Relaxed structures: In2AlN3

Films of In2AlN3 with (010) faces were cut to different thicknesses. Each has the bulk's composition, and bare surfaces. Indices refer to the conventional cell of the ordered crystal (Imm2). On the cubic axes of the simpler crystal in which Al and In aren't told apart, (010) is of the type {110}. The in-plane lattice was held at the bulk's, and all atoms relaxed.

The (010) surface of In2AlN3 (Imm2), 5.1 Å film, relaxed in PBEsol (VASP):
6
Lattice="4.7872 0 0 0 3.3594 0 0 0 16.3147" pbc="T T F"
N 3.507 1.68 6.542
In 4.677 0 6.641
N 1.495 0 8.157
Al 2.482 1.68 8.157
In 4.677 0 9.674
N 3.507 1.68 9.773

The (010) surface of In2AlN3 (Imm2), 10.2 Å film, relaxed in PBEsol (VASP):
12
Lattice="4.7872 0 0 0 3.3594 0 0 0 21.3933" pbc="T T F"
N 3.487 1.68 6.552
In 4.642 0 6.684
N 1.455 0 8.138
Al 2.434 1.68 8.104
N 3.496 1.68 9.699
In 0.044 0 9.831
In 2.438 1.68 11.562
N 1.102 0 11.694
Al 0.04 0 13.289
N 3.848 1.68 13.256
In 2.249 1.68 14.709
N 1.094 0 14.841

The (010) surface of In2AlN3 (Imm2), 15.2 Å film, relaxed in PBEsol (VASP):
18
Lattice="4.7872 0 0 0 3.3594 0 0 0 26.4719" pbc="T T F"
N 3.477 1.68 6.551
In 4.633 0 6.682
N 1.445 0 8.138
Al 2.425 1.68 8.105
N 3.484 1.68 9.7
In 0.03 0 9.825
In 2.426 1.68 11.573
N 1.099 0 11.686
Al 0.024 0 13.236
N 3.826 1.68 13.236
N 1.099 0 14.786
In 2.426 1.68 14.899
In 0.03 0 16.647
N 3.484 1.68 16.772
N 1.445 0 18.334
Al 2.425 1.68 18.367
In 4.633 0 19.79
N 3.477 1.68 19.921

The (010) surface of In2AlN3 (Imm2), 20.3 Å film, relaxed in PBEsol (VASP):
24
Lattice="4.7872 0 0 0 3.3594 0 0 0 31.5505" pbc="T T F"
N 3.472 1.68 6.549
In 4.627 0 6.68
N 1.44 0 8.136
Al 2.42 1.68 8.103
N 3.479 1.68 9.699
In 0.025 0 9.823
In 2.422 1.68 11.571
N 1.094 0 11.684
Al 0.02 0 13.236
N 3.821 1.68 13.236
N 1.093 0 14.787
In 2.417 1.68 14.893
In 0.023 0 16.658
N 3.486 1.68 16.763
N 1.428 0 18.315
Al 2.413 1.68 18.315
N 3.488 1.68 19.866
In 0.028 0 19.979
In 2.418 1.68 21.727
N 1.085 0 21.852
Al 0.027 0 23.448
N 3.833 1.68 23.415
In 2.234 1.68 24.871
N 1.079 0 25.002
